Relaxed structures: NiO2

Biaxial strain was applied to a sheet of NiO2 in its plane. Positive strain is tensile. Only the atoms relaxed in the strained cells.

A sheet of NiO2, relaxed in PBEsol (Quantum ESPRESSO):
3
Lattice="2.784 0 0 -1.392 2.411 0 0 0 14.8855" pbc="T T F"
O 1.392 0.804 6.506
Ni 0 0 7.443
O 0 1.607 8.379

A sheet of NiO2, -1.5% biaxial strain in its plane, relaxed in PBEsol (Quantum ESPRESSO):
3
Lattice="2.744 0 0 -1.372 2.3764 0 0 0 14.8855" pbc="T T F"
O 1.372 0.792 6.487
Ni 0 0 7.443
O 0 1.584 8.398

A sheet of NiO2, +1.5% biaxial strain in its plane, relaxed in PBEsol (Quantum ESPRESSO):
3
Lattice="2.8276 0 0 -1.4138 2.4488 0 0 0 14.8855" pbc="T T F"
O 1.414 0.816 6.526
Ni 0 0 7.443
O 0 1.633 8.359

A sheet of NiO2, +3% biaxial strain in its plane, relaxed in PBEsol (Quantum ESPRESSO):
3
Lattice="2.8694 0 0 -1.4347 2.485 0 0 0 14.8855" pbc="T T F"
O 1.435 0.828 6.545
Ni 0 0 7.443
O 0 1.657 8.34
